Crystal record: Ca2TaSnO6 (P4/mmm)

This crystal was built from Ba2TaSnO6 (P4/mmm; itself made from BaSnO3 by substitution) by replacing Ba by Ca.

Method
Structure relaxed by PBE in the program VASP. Relaxed separately: the machine-learned potential MACE-MPA-0.

Computing times, on virtual CPUs of a shared server
Method | k-points | One run
PBE (VASP) | 8×8×4 | 2.8 min on 1 CPU
MACE-MPA-0 | n/a | under 1 s on 1 CPU
One run is the wall time to compute the 10-atom cell from scratch, at fixed geometry with those k-points, plus any analysis of its bands, orbitals and charges, which differs between methods.

A machine-learned potential finds that this structure, once disturbed, distorts and gains at least 149 meV per atom. The density of states is a broadened average over interpolated bands, and can be 20% or more from the value at the Fermi level itself. The orbitals' densities at the program's own Fermi level add up to more than the PBE density of states. Two such values in three are over 10% too low, and some by half.

Structure
The crystal is tetragonal, P4/mmm (No. 123), with a = 4.089 Å, c = 8.225 Å. Its sites are O 2f (0, 1/2, 0), 2g (0, 0, 0.239), 2e (0, 1/2, 1/2); Sn 1b (0, 0, 1/2); Ca 2h (1/2, 1/2, 0.260); Ta 1a (0, 0, 0).

Properties
Formation energy (eV/atom): PBE gives −2.408, MACE-MPA-0 gives −2.576
Volume per atom (Å³): PBE gives 13.75, MACE-MPA-0 gives 13.49
Density of states at E_F (states/eV per atom): PBE gives 0.20

It has no band gap in PBE.

Stability
At 0 K, MACE-MPA-0 finds it unstable, with imaginary vibration at the zone centre (down to 146i cm⁻¹).